Relaxed structures: Ga4AlP2As3

In Ga4AlP2As3, one As atom in 9 (site 2 of 3) was replaced by Ge, Se or Sb. All runs used one cell of 30 atoms, in which the atoms and the lattice relaxed.

Ga4AlP2As3 (Cm), relaxed in LDA (VASP):
{"group": "Cm", "cell": {"a": 6.779, "b": 3.916, "c": 16.116, "beta": 98.05}, "sites": [["Al", "2a", 0.2, 0, 0.6002], ["As", "2a", 0.2515, 0.5, 0.2542], ["As", "2a", 0.3499, 0, 0.0502], ["As", "2a", 0.4491, 0.5, 0.8461], ["Ga", "2a", 0.0981, 0.5, 0.7936], ["Ga", "2a", 0.3021, 0.5, 0.4063], ["Ga", "2a", 0.4007, 0, 0.2021], ["Ga", "2a", 0.4991, 0.5, 0.998], ["P", "2a", 0.0488, 0.5, 0.6467], ["P", "2a", 0.1509, 0, 0.4526]]}

Ge substituting for As (site 2 of 3) in Ga4AlP2As3 (Cm), 1 in 9, relaxed in LDA (VASP):
30
Lattice="-5.8756 3.3944 -0.0119 0.0018 -6.7857 -0.0119 2.0068 1.1586 15.9538" pbc="T T T"
Ga -1.951 -3.38 0.021
Ga -3.903 0 0.021
Ga -0.003 -0.002 0.022
As -1.94 -3.379 2.448
As -3.897 0.009 2.448
As 0.015 0.009 2.451
Ga 0.015 -4.519 3.282
Ga -1.945 -1.123 3.291
Ga -3.906 2.272 3.282
P 0.018 -4.518 5.625
P -1.939 -1.119 5.633
P -3.904 2.275 5.625
Al -3.901 -2.252 6.364
Al 0.016 -2.259 6.371
Al -1.949 1.143 6.371
P 0.02 -2.253 8.721
P -3.897 -2.25 8.718
P -1.941 1.144 8.721
Ga -1.939 -3.383 9.458
Ga -3.9 0.012 9.458
Ga 0.008 0.005 9.487
As -1.916 -3.369 11.897
As -3.876 0.025 11.897
Ge 0.046 0.027 11.886
Ga 0.033 -4.538 12.7
Ga -1.904 -1.099 12.69
Ga -3.913 2.298 12.7
As 0.059 -4.476 15.135
As -1.904 -1.099 15.13
As -3.847 2.289 15.135

Se substituting for As (site 2 of 3) in Ga4AlP2As3 (Cm), 1 in 9, relaxed in LDA (VASP):
30
Lattice="-5.9162 3.4066 -0.0041 -0.0079 -6.8269 -0.0041 1.9915 1.1498 15.8933" pbc="T T T"
Ga -5.915 -3.415 0.029
Ga -1.975 -3.422 0.035
Ga -3.951 0.001 0.035
As -1.977 -3.414 2.456
As -3.945 -0.005 2.456
As 0 0 2.461
Ga -0.004 -4.55 3.278
Ga -1.973 -1.139 3.285
Ga -3.942 2.272 3.278
P 0 -4.549 5.628
P -1.966 -1.135 5.637
P -3.939 2.275 5.628
Al -3.947 -2.279 6.339
Al 0.005 -2.264 6.345
Al -1.958 1.137 6.345
P -3.93 -2.269 8.702
P 0.002 -2.283 8.706
P -1.976 1.144 8.706
Ga 0.005 0.003 9.28
Ga -1.966 -3.408 9.392
Ga -3.934 0.001 9.392
As -1.962 -3.412 11.828
As -3.936 0.007 11.828
Se 0.01 0.006 11.836
Ga 0.012 -4.476 12.707
Ga -2.025 -1.169 12.697
Ga -3.87 2.249 12.707
As 0.012 -4.551 15.113
As -1.947 -1.124 15.108
As -3.935 2.286 15.113

Sb substituting for As (site 2 of 3) in Ga4AlP2As3 (Cm), 1 in 9, relaxed in LDA (VASP):
30
Lattice="-5.9043 3.4102 0.0003 0.0011 -6.8184 0.0003 1.9664 1.1353 16.0455" pbc="T T T"
Ga -1.968 -3.403 0.059
Ga -3.931 -0.003 0.059
Ga -0.007 -0.004 0.053
As -1.966 -3.401 2.485
As -3.928 -0.002 2.485
As -0.005 -0.003 2.476
Ga 0.002 -4.548 3.305
Ga -1.964 -1.134 3.325
Ga -3.938 2.276 3.305
P -0.001 -4.555 5.653
P -1.962 -1.133 5.668
P -3.945 2.277 5.653
Al -3.928 -2.268 6.389
Al 0.001 -2.287 6.388
Al -1.98 1.144 6.388
P -3.923 -2.265 8.745
P 0.001 -2.29 8.745
P -1.983 1.145 8.745
Ga -0.001 -0.001 9.406
Ga -1.968 -3.409 9.512
Ga -3.936 0 9.512
As -1.968 -3.409 11.961
As -3.936 0 11.961
Sb 0 0 11.975
Ga -0.001 -4.427 12.856
Ga -2.071 -1.196 12.857
Ga -3.834 2.213 12.856
As -0.002 -4.53 15.278
As -1.983 -1.145 15.278
As -3.924 2.263 15.278
